Relaxed structures: CrCo3

In CrCo3, every Co atom was replaced by Mn, Fe or Ru. Each began in the structure of CrCo3, and the atoms and the lattice relaxed within its symmetry.

CrCo3 (Pm-3m), relaxed in PBEsol (VASP):
{"group": "Pm-3m", "cell": {"a": 3.43}, "sites": [["Co", "3c", 0, 0.5, 0.5], ["Cr", "1a", 0, 0, 0]]}

CrCo3 (Pm-3m), relaxed in LDA (GPAW):
{"group": "Pm-3m", "cell": {"a": 3.408}, "sites": [["Co", "3c", 0, 0.5, 0.5], ["Cr", "1a", 0, 0, 0]]}

CrCo3 (Pm-3m), relaxed in MS-PBEl (VASP):
{"group": "Pm-3m", "cell": {"a": 3.439}, "sites": [["Co", "3c", 0, 0.5, 0.5], ["Cr", "1a", 0, 0, 0]]}

CrMn3 (Pm-3m), unstable to distortion according to a learned potential, relaxed in LDA (GPAW):
{"group": "Pm-3m", "cell": {"a": 3.459}, "sites": [["Cr", "1a", 0, 0, 0], ["Mn", "3c", 0, 0.5, 0.5]]}

CrMn3 (Pm-3m), unstable to distortion according to a learned potential, relaxed in r2SCAN (VASP):
{"group": "Pm-3m", "cell": {"a": 3.499}, "sites": [["Cr", "1a", 0, 0, 0], ["Mn", "3c", 0, 0.5, 0.5]]}

CrMn3 (Pm-3m), unstable to distortion according to a learned potential, relaxed in MS-PBEl (VASP):
{"group": "Pm-3m", "cell": {"a": 3.491}, "sites": [["Cr", "1a", 0, 0, 0], ["Mn", "3c", 0, 0.5, 0.5]]}

CrMn3 (Pm-3m), unstable to distortion according to a learned potential, relaxed in HSE06 (VASP):
{"group": "Pm-3m", "cell": {"a": 3.48}, "sites": [["Cr", "1a", 0, 0, 0], ["Mn", "3c", 0, 0.5, 0.5]]}

CrFe3 (Pm-3m), spin-polarized, relaxed in PBEsol (VASP) (doubtful):
{"group": "Pm-3m", "cell": {"a": 3.464}, "sites": [["Cr", "1a", 0, 0, 0], ["Fe", "3c", 0, 0.5, 0.5]]}

CrRu3 (Pm-3m), relaxed in PBEsol (VASP):
{"group": "Pm-3m", "cell": {"a": 3.726}, "sites": [["Cr", "1a", 0, 0, 0], ["Ru", "3c", 0, 0.5, 0.5]]}

CrRu3 (Pm-3m), relaxed in MS-PBEl (VASP):
{"group": "Pm-3m", "cell": {"a": 3.738}, "sites": [["Cr", "1a", 0, 0, 0], ["Ru", "3c", 0, 0.5, 0.5]]}

CrRu3 (Pm-3m), held on the lattice of CrCo3, spin-polarized, relaxed in PBEsol (VASP):
{"group": "Pm-3m", "cell": {"a": 3.43}, "sites": [["Cr", "1a", 0, 0, 0], ["Ru", "3c", 0, 0.5, 0.5]]}

CrRu3 (Pm-3m), held on the lattice of CrCo3, spin-polarized, relaxed in r2SCAN (VASP):
{"group": "Pm-3m", "cell": {"a": 3.44}, "sites": [["Cr", "1a", 0, 0, 0], ["Ru", "3c", 0, 0.5, 0.5]]}

CrRu3 (Pm-3m), held on the lattice of CrCo3, spin-polarized, relaxed in MS-PBEl (VASP):
{"group": "Pm-3m", "cell": {"a": 3.439}, "sites": [["Cr", "1a", 0, 0, 0], ["Ru", "3c", 0, 0.5, 0.5]]}
